Monoclinic GaAlSbAs from first principles

This crystal was derived from GaAlSb2 (R3m; itself made from AlSb by substitution) by replacing 50% of the Sb by As in an ordered pattern.

The geometry is from PBE (our DFT code, 420 eV cutoff) under symmetry constraints. Single-point runs followed with the hybrid HSE06 (VASP). Values from the machine-learned potential PET-OMAD-S follow a separate relaxation.

Computing times, on virtual CPUs of a shared Intel Xeon (Granite Rapids) server
Method | k-points | One run
PBE (our DFT code) | 6×3×3 | 66 s on 1 CPU
r2SCAN (VASP) | 6×3×3 | not given
HSE06 (VASP) | 3×2×2 | not given
PET-OMAD-S | n/a | under 1 s on 1 CPU
One run is the wall time to compute the 8-atom cell from scratch, at fixed geometry with those k-points, plus any analysis of its bands, orbitals and charges, which differs between methods.

The crystal is monoclinic (Pm). Its primitive cell in JSON:
{"lattice_angstrom": [[-4.2312, 0.0, 0.0], [0.0, 2.4387, -6.9032], [0.0, -7.3221, -0.0021]], "species": ["Al", "Al", "Ga", "Ga", "As", "As", "Sb", "Sb"], "fractional": [[0.0, 0.9886, 0.009], [0.5, 0.0101, 0.4903], [0.5, 0.5076, 0.9919], [0.0, 0.4931, 0.5084], [0.5, 0.8752, 0.1253], [0.5, 0.3753, 0.6252], [0.0, 0.8769, 0.6252], [0.0, 0.3731, 0.1247]]}

At 0 K, PBE finds no imaginary vibration at the zone centre. Its PBE energy of mixing from GaAlSb2 and GaAlAs2 in the R3m structure is +33 meV/atom.

Property | Method and value
Band gap (eV) | PBE gives 0.10, HSE06 gives 0.84
Formation energy (eV/atom) | PBE gives −0.255, PET-OMAD-S gives −0.219
Volume per atom (Å³) | PBE gives 26.74, PET-OMAD-S gives 25.74
Bulk modulus (GPa) | PBE gives 53, PET-OMAD-S gives 56

The PBE gap is so narrow that the bands may be crossed or inverted.